Relaxed structures: ZrSnS3Se

Biaxial strain was applied to ZrSnS3Se in the (0001) plane. Positive strain is tensile. Indices refer to the conventional cell of the ordered crystal (P3m1). The atoms and the rest of the lattice relaxed, so that the only stress is the imposed one.

ZrSnS3Se (P3m1), -0.75% biaxial strain in the (0001) plane, relaxed in r2SCAN+D3(BJ) (VASP):
{"group": "P3m1", "cell": {"a": 3.667, "c": 12.074}, "sites": [["S", "1b", "1/3", "2/3", 0.0053], ["S", "1b", "1/3", "2/3", 0.5003], ["S", "1c", "2/3", "1/3", 0.2469], ["Se", "1a", 0, 0, 0.7536], ["Sn", "1a", 0, 0, 0.1262], ["Zr", "1c", "2/3", "1/3", 0.6177]]}

ZrSnS3Se (P3m1), -0.75% biaxial strain in the (0001) plane, relaxed in rev-vdW-DF2 (VASP):
{"group": "P3m1", "cell": {"a": 3.675, "c": 12.005}, "sites": [["S", "1b", "1/3", "2/3", 0.0019], ["S", "1b", "1/3", "2/3", 0.4991], ["S", "1c", "2/3", "1/3", 0.2498], ["Se", "1a", 0, 0, 0.7557], ["Sn", "1a", 0, 0, 0.126], ["Zr", "1c", "2/3", "1/3", 0.6176]]}

ZrSnS3Se (P3m1), +0.75% biaxial strain in the (0001) plane, relaxed in r2SCAN+D3(BJ) (VASP):
{"group": "P3m1", "cell": {"a": 3.723, "c": 11.962}, "sites": [["S", "1b", "1/3", "2/3", 0.006], ["S", "1b", "1/3", "2/3", 0.5012], ["S", "1c", "2/3", "1/3", 0.2466], ["Se", "1a", 0, 0, 0.7526], ["Sn", "1a", 0, 0, 0.1264], ["Zr", "1c", "2/3", "1/3", 0.6173]]}

ZrSnS3Se (P3m1), +0.75% biaxial strain in the (0001) plane, relaxed in rev-vdW-DF2 (VASP):
{"group": "P3m1", "cell": {"a": 3.73, "c": 11.878}, "sites": [["S", "1b", "1/3", "2/3", 0.0024], ["S", "1b", "1/3", "2/3", 0.4998], ["S", "1c", "2/3", "1/3", 0.2497], ["Se", "1a", 0, 0, 0.7548], ["Sn", "1a", 0, 0, 0.1262], ["Zr", "1c", "2/3", "1/3", 0.6171]]}

ZrSnS3Se (P3m1), +1.5% biaxial strain in the (0001) plane, relaxed in r2SCAN+D3(BJ) (VASP):
{"group": "P3m1", "cell": {"a": 3.751, "c": 11.901}, "sites": [["S", "1b", "1/3", "2/3", 0.0063], ["S", "1b", "1/3", "2/3", 0.5016], ["S", "1c", "2/3", "1/3", 0.2465], ["Se", "1a", 0, 0, 0.7521], ["Sn", "1a", 0, 0, 0.1265], ["Zr", "1c", "2/3", "1/3", 0.6171]]}

ZrSnS3Se (P3m1), +1.5% biaxial strain in the (0001) plane, relaxed in rev-vdW-DF2 (VASP):
{"group": "P3m1", "cell": {"a": 3.758, "c": 11.822}, "sites": [["S", "1b", "1/3", "2/3", 0.0027], ["S", "1b", "1/3", "2/3", 0.5003], ["S", "1c", "2/3", "1/3", 0.2495], ["Se", "1a", 0, 0, 0.7543], ["Sn", "1a", 0, 0, 0.1263], ["Zr", "1c", "2/3", "1/3", 0.6169]]}

ZrSnS3Se (P3m1), +1.5% biaxial strain in the (0001) plane, other dimensions held, relaxed in r2SCAN+D3(BJ) (VASP):
{"group": "P3m1", "cell": {"a": 3.751, "c": 12.022}, "sites": [["S", "1b", "1/3", "2/3", 0.0071], ["S", "1b", "1/3", "2/3", 0.5029], ["S", "1c", "2/3", "1/3", 0.2452], ["Se", "1a", 0, 0, 0.7512], ["Sn", "1a", 0, 0, 0.1262], ["Zr", "1c", "2/3", "1/3", 0.6173]]}

ZrSnS3Se (P3m1), +1.5% biaxial strain in the (0001) plane, other dimensions held, relaxed in rev-vdW-DF2 (VASP):
{"group": "P3m1", "cell": {"a": 3.758, "c": 11.943}, "sites": [["S", "1b", "1/3", "2/3", 0.0036], ["S", "1b", "1/3", "2/3", 0.5016], ["S", "1c", "2/3", "1/3", 0.2483], ["Se", "1a", 0, 0, 0.7533], ["Sn", "1a", 0, 0, 0.1261], ["Zr", "1c", "2/3", "1/3", 0.6171]]}
